Relaxed structures: BaHfH6

In BaHfH6, every Ba atom was replaced by Ca or Pb. Each began in the structure of BaHfH6, and the atoms and the lattice relaxed within its symmetry.

PbHfH6 (R-3m), held on the lattice of BaHfH6, relaxed in PBE:
{"group": "R-3m", "cell": {"a": 3.604, "c": 19.652}, "sites": [["H", "6c", 0, 0, 0.119], ["H", "6c", 0, 0, 0.21], ["H", "6c", 0, 0, 0.3981], ["Hf", "3b", 0, 0, 0.5], ["Pb", "3a", 0, 0, 0]]}
